Relaxed structures: Cu3AsSe4

In Cu3AsSe4, one Cu atom in 12 (site 2 of 2) was replaced by Ni or Ag. All runs used one cell of 32 atoms, in which the atoms and the lattice relaxed.

Ni substituting for Cu (site 2 of 2) in Cu3AsSe4 (I-42m), 1 in 12, relaxed in r2SCAN:
{"group": "I-4", "cell": {"a": 7.839, "c": 22.199}, "sites": [["As", "8g", 0.247, 0.2523, 0.8754], ["Cu", "2a", 0, 0, 0], ["Cu", "2c", 0, 0.5, 0.25], ["Cu", "2d", 0, 0.5, 0.75], ["Cu", "4e", 0, 0, 0.2513], ["Cu", "4f", 0, 0.5, 0.5012], ["Cu", "8g", 0.2497, 0.2502, 0.1246], ["Ni", "2b", 0, 0, 0.5], ["Se", "8g", 0.0014, 0.7488, 0.3114], ["Se", "8g", 0.0025, 0.2502, 0.0608], ["Se", "8g", 0.007, 0.7511, 0.8101], ["Se", "8g", 0.0114, 0.2422, 0.5576]]}

Ni substituting for Cu (site 2 of 2) in Cu3AsSe4 (I-42m), 1 in 12, relaxed in PBEsol:
{"group": "I-4", "cell": {"a": 7.793, "c": 22.0}, "sites": [["As", "8g", 0.2471, 0.7475, 0.6244], ["Cu", "2a", 0, 0, 0], ["Cu", "2c", 0, 0.5, 0.25], ["Cu", "2d", 0, 0.5, 0.75], ["Cu", "4e", 0, 0, 0.251], ["Cu", "4f", 0, 0.5, 0.5011], ["Cu", "8g", 0.249, 0.2503, 0.1248], ["Ni", "2b", 0, 0, 0.5], ["Se", "8g", 0.0047, 0.7491, 0.3107], ["Se", "8g", 0.0059, 0.2503, 0.06], ["Se", "8g", 0.0095, 0.7508, 0.8096], ["Se", "8g", 0.0147, 0.2426, 0.557]]}

Ag substituting for Cu (site 2 of 2) in Cu3AsSe4 (I-42m), 1 in 12, relaxed in r2SCAN:
{"group": "I-4", "cell": {"a": 7.899, "c": 22.331}, "sites": [["Ag", "2b", 0, 0, 0.5], ["As", "8g", 0.2471, 0.752, 0.1265], ["Cu", "2a", 0, 0, 0], ["Cu", "2c", 0, 0.5, 0.25], ["Cu", "2d", 0, 0.5, 0.75], ["Cu", "4e", 0, 0, 0.2518], ["Cu", "4f", 0, 0.5, 0.001], ["Cu", "8g", 0.2441, 0.2478, 0.1271], ["Se", "8g", 0.0019, 0.2655, 0.567], ["Se", "8g", 0.0031, 0.7526, 0.8085], ["Se", "8g", 0.0047, 0.749, 0.3105], ["Se", "8g", 0.0051, 0.2494, 0.0602]]}

Ag substituting for Cu (site 2 of 2) in Cu3AsSe4 (I-42m), 1 in 12, relaxed in PBEsol:
{"group": "I-4", "cell": {"a": 7.854, "c": 22.121}, "sites": [["Ag", "2b", 0, 0, 0.5], ["As", "8g", 0.2475, 0.7515, 0.1264], ["Cu", "2a", 0, 0, 0], ["Cu", "2c", 0, 0.5, 0.25], ["Cu", "2d", 0, 0.5, 0.75], ["Cu", "4e", 0, 0, 0.2517], ["Cu", "4f", 0, 0.5, 0.0011], ["Cu", "8g", 0.2443, 0.2475, 0.1269], ["Se", "8g", 0.0065, 0.265, 0.5658], ["Se", "8g", 0.0068, 0.7523, 0.808], ["Se", "8g", 0.0084, 0.2492, 0.0595], ["Se", "8g", 0.009, 0.749, 0.3098]]}
